Computed properties of ReNiPdSe6 (P312)

This crystal was modelled from MnPd2O6 (P-31m) by replacing 50% of the Pd by Ni in an ordered pattern, then replacing O by Se, then replacing Mn by Re.

Structure relaxed by r2SCAN+rVV10 in our DFT code. Also run on that structure: the hybrid HSE06 (our DFT code). Relaxed separately: rVV10 (our DFT code).

Computing times, on virtual CPUs of a shared AMD EPYC server
Method | k-points | One run
r2SCAN+rVV10 (our DFT code) | 6×6×6 | 91 s on 1 CPU
r2SCAN+rVV10 (VASP) | 6×6×6 | not given
rVV10 (our DFT code) | 6×6×6 | 78 s on 1 CPU
MGGAC (VASP) | 6×6×6 | not given
r2SCAN (VASP) | 6×6×6 | not given
HSE06 (our DFT code) | 6×6×6 | 2.1 min on 8 CPUs
PBEsol+DMFT (w2dynamics) | 6×6×6 | not given
One run is the wall time to compute the 9-atom cell from scratch, at fixed geometry with those k-points, plus any analysis of its bands, orbitals and charges, which differs between methods. DMFT's k-points and times are for primitive cells, which can have fewer atoms, and one run covers its bands and all the iterations of its loop.

A machine-learned potential finds that this structure, once disturbed, distorts and gains at least 19 meV per atom. The properties listed below are for a state with no moment on Ni. Bulk ReNiPdSe6 was computed without spin, since parallel spins gain little or nothing in it. At its relaxed geometry under rVV10, an antiparallel start keeps its moments and ends about 10 meV per magnetic atom lower, which may be the k-mesh's error, so whether it is magnetic is left open. HSE06 tends to make a metal's bands too wide and its moments too large, so a GGA is often nearer to measurement. The density of states is a broadened average over interpolated bands, and can be 20% or more from the value at the Fermi level itself.

The crystal is trigonal (P312). Its primitive cell in extended XYZ format, in Å:
9
Lattice="6.2676 0 0 -3.1338 5.4279 0 0 0 5.2105" pbc="T T T"
Se -1.058 5.342 1.341
Se 1.058 5.342 3.869
Se -0.963 1.841 1.341
Se -2.021 3.673 3.869
Se 2.021 3.673 1.341
Se 0.963 1.841 3.869
Re 0 0 0
Ni 0 3.619 0
Pd 3.134 1.809 0

At 0 K, r2SCAN+rVV10 finds it unstable, with imaginary vibration at the zone centre (down to 71i cm⁻¹).

Formation energy (eV/atom): r2SCAN+rVV10 gives −0.189, rVV10 gives −0.122
Volume per atom (Å³): r2SCAN+rVV10 gives 19.70, rVV10 gives 20.82
Density of states at E_F (states/eV per atom): r2SCAN+rVV10 gives 0.78, HSE06 gives 0.61, rVV10 gives 0.86
Highest phonon at Γ (cm⁻¹): r2SCAN+rVV10 gives 239, rVV10 gives 220

It has no band gap in r2SCAN+rVV10, and the states at the Fermi level are mainly Se p and Re d. It has none in HSE06 either. Dynamical mean-field theory (PBEsol+DMFT in w2dynamics; U = 8.5 eV and J = 0.93 eV on Ni d; U = 5.1 eV and J = 0.7 eV on Pd d; a static U of 3 eV on Se p) describes the paramagnet at 600 K. Such results depend on U and J, and some true Mott insulators stay metals. The paramagnet is a Fermi liquid. It has a mass enhancement of 1.1 and no large unscreened d moment.